Relaxed structures: CuIn4AuSn4

Biaxial strain was applied to CuIn4AuSn4 in the (001) plane. Positive strain is tensile. Indices refer to the conventional cell of the ordered crystal (C2). The atoms and the rest of the lattice relaxed, so that the only stress is the imposed one.

CuIn4AuSn4 (C2), -0.75% biaxial strain in the (001) plane, relaxed in PBEsol (VASP):
{"group": "C2", "cell": {"a": 6.413, "b": 11.568, "c": 6.319, "beta": 90.12}, "sites": [["Au", "2b", 0, 0.5065, 0.5], ["Cu", "2a", 0, 0.0041, 0], ["In", "4c", 0.1644, 0.1389, 0.6837], ["In", "4c", 0.1803, 0.6359, 0.8298], ["Sn", "4c", 0.1612, 0.8787, 0.3256], ["Sn", "4c", 0.1762, 0.3814, 0.1603]]}

CuIn4AuSn4 (C2), +0.75% biaxial strain in the (001) plane, relaxed in PBEsol (VASP):
{"group": "C2", "cell": {"a": 6.51, "b": 11.743, "c": 6.235, "beta": 90.33}, "sites": [["Au", "2b", 0, 0.5066, 0.5], ["Cu", "2a", 0, 0.0039, 0], ["In", "4c", 0.1666, 0.1386, 0.6841], ["In", "4c", 0.1829, 0.6367, 0.828], ["Sn", "4c", 0.164, 0.8781, 0.3266], ["Sn", "4c", 0.1788, 0.3815, 0.1607]]}

CuIn4AuSn4 (C2), +1.5% biaxial strain in the (001) plane, relaxed in PBEsol (VASP):
{"group": "C2", "cell": {"a": 6.559, "b": 11.831, "c": 6.196, "beta": 90.42}, "sites": [["Au", "2b", 0, 0.5068, 0.5], ["Cu", "2a", 0, 0.0038, 0], ["In", "4c", 0.1674, 0.1385, 0.6841], ["In", "4c", 0.184, 0.637, 0.8275], ["Sn", "4c", 0.1653, 0.8779, 0.3269], ["Sn", "4c", 0.18, 0.3815, 0.1611]]}

CuIn4AuSn4 (C2), +1.5% biaxial strain in the (001) plane, other dimensions held, relaxed in PBEsol (VASP):
{"group": "C2", "cell": {"a": 6.559, "b": 11.831, "c": 6.276, "beta": 90.24}, "sites": [["Au", "2b", 0, 0.5064, 0.5], ["Cu", "2a", 0, 0.0037, 0], ["In", "4c", 0.1677, 0.1382, 0.6846], ["In", "4c", 0.1836, 0.6362, 0.8272], ["Sn", "4c", 0.1648, 0.8788, 0.3267], ["Sn", "4c", 0.1793, 0.382, 0.1605]]}
